Magnetic moments of Gd2Co12P7 (P-6)

The starting structure is that of Tb2Co12P7 (P-6), with Tb replaced by Gd.

Method
VASP relaxed the atoms and the lattice in PBE+U, with PBE PAW potentials (P, Co, Gd), a 520 eV cutoff, Gaussian smearing of 0.1 eV, U = 6 eV on Gd f and 4×4×7 k-points along the computed cell's own vectors. The spins are collinear and spin–orbit coupling is left out, so no moment has an orbital part. An atom's moment is the part within a sphere round it, so the atoms' moments needn't add up to the cell's. In a test, such moments on V to Ni lay typically 0.2 to 0.4 μB from measured ordered moments. In a test, a search of spin orders like the one below ended with antiparallel spins for three in four known antiferromagnets, and with parallel ones for seven in eight ferromagnets.

Computing times, on virtual CPUs of a shared Intel Xeon server
Method | k-points | Work | Runs | Total CPU time
PBE+U (VASP) | 4×4×7 | 1 cell of 21 atoms, relaxed | 6 | 14 h
A total includes any relaxation, mostly from another method's geometry, and further runs for band edges, spin states, other properties or references, whose cells and meshes can differ.

The PBE+U formation energy is against the pure elements, each relaxed by the same method, and has no fitted corrections. In a test on known compounds, such values lay typically 0.05 eV per atom from measured enthalpies, and over 0.18 in one case of ten. It doesn't show whether the crystal is stable against other compounds.

Results
Property | Method and value
Net spin moment of the 21-atom cell | PBE+U gives 19.16 μB
Formation energy | PBE+U gives −0.786 eV/atom
Volume | PBE+U gives 12.10 Å³ per atom

In PBE+U the state given has parallel spins, and no gap or one of under 0.1 eV. Its spins started with sizes of 2.5 μB on Co and 7 μB on Gd. The crystal was first relaxed from a start with the spin of Gd opposed to those of the 3d metals, and two other patterns of signs were then tried at that geometry. The lower lay 1 meV per atom of Co or Gd below the first state, so it was relaxed in its turn and is the one given. The first had antiparallel spins that don't cancel, with a net moment of 9.05 μB for this cell. So small a difference leaves the true order open. The relaxation kept the symmetry of the atoms and their starting spins. Any distortions of under 0.02 Å were then averaged out.

Structure
The crystal is hexagonal (P-6). Its 21-atom cell in fractional coordinates:
a, b, c = 9.029, 9.029, 3.598 Å; α, β, γ = 90°, 90°, 120°
P 0.4427 0.0675 0.5
P 0.9325 0.3752 0.5
P 0.6248 0.5573 0.5
P 0.3333 0.6667 0
P 0.7382 0.9604 0
P 0.0396 0.7778 0
P 0.2222 0.2618 0
Co 0.7665 0.7255 0
Co 0.2745 0.041 0
Co 0.959 0.2335 0
Co 0.7154 0.1003 0.5
Co 0.8997 0.6152 0.5
Co 0.3848 0.2846 0.5
Co 0.4861 0.9383 0
Co 0.0617 0.5477 0
Co 0.4523 0.5139 0
Co 0.5663 0.7689 0.5
Co 0.2311 0.7974 0.5
Co 0.2026 0.4337 0.5
Gd 0.6667 0.3333 0
Gd 0 0 0.5

Spin moments in μB, in the same order of atoms:
PBE+U: −0.01 −0.01 −0.01 −0.02 −0.01 −0.01 −0.01 0.37 0.37 0.37 0.22 0.22 0.22 0.32 0.32 0.32 0.80 0.80 0.80 6.88 6.88